Triclinic TlCdInI5Br from first principles

This crystal was derived from TlCdInBr6 (P312) by replacing 83.3% of the Br by I in an ordered pattern.

The DFT code relaxed the cell in HSE06, with the DFT code's soft PAW datasets, plane waves to 420 eV, Gaussian smearing of 0.02 eV, and energies, forces and stresses corrected to twice the k-points along each axis by r2SCAN's change. A copy was also relaxed with r2SCAN and the machine-learned potential MACE-MPA-0.

Computing times, on virtual CPUs of a shared AMD EPYC server
Method | k-points | One run
HSE06 | 3×3×3 | 1.9 min on 2 CPUs
r2SCAN | 4×4×3 | 2.5 min on 1 CPU
MACE-MPA-0 | n/a | under 1 s on 1 CPU
One run is the wall time to compute the 9-atom cell from scratch, at fixed geometry with those k-points, plus any analysis of its bands, orbitals and charges, which differs between methods. Semilocal runs correct the energies, forces and stresses of HSE06 for a coarse k-mesh, and a single run's time leaves them out.

Spin-orbit coupling is left out of the properties listed below, though the crystal holds I and Tl. The formation energy's elemental references include the Br2 molecule and the I2 molecule.

The crystal is triclinic (P1). Its primitive cell in POSCAR format:
TlCdInI5Br
1.0
7.4885 0.0765 -0.0892
-3.678 6.5355 -0.0913
-0.0891 -0.1559 7.7248
I Br Cd In Tl
5 1 1 1 1
Direct
0.3651 0.0171 0.7115
0.0007 0.3545 0.7101
0.6536 0.647 0.7177
0.9782 0.609 0.2707
0.6137 0.9912 0.269
0.3755 0.366 0.2975
0.3296 0.663 0.4991
0.6619 0.3303 0.4971
0.0217 0.0219 0.0274

At 0 K, HSE06 finds no imaginary vibration at the zone centre, though PBEsol in a DFT program finds a vibration that is very soft or unstable.

Property | Method and value
Band gap (eV) | HSE06 gives 2.47, r2SCAN gives 1.88
Formation energy (eV/atom) | HSE06 gives −0.789, r2SCAN gives −0.880, MACE-MPA-0 gives −0.767
Volume per atom (Å³) | HSE06 gives 42.22, r2SCAN gives 41.29, MACE-MPA-0 gives 43.32
Bulk modulus (GPa) | MACE-MPA-0 gives 12
Harmonic-mean electron mass (m_e) | r2SCAN gives 0.790
Harmonic-mean hole mass (m_e) | r2SCAN gives 0.83

In HSE06 the gap is nearly direct.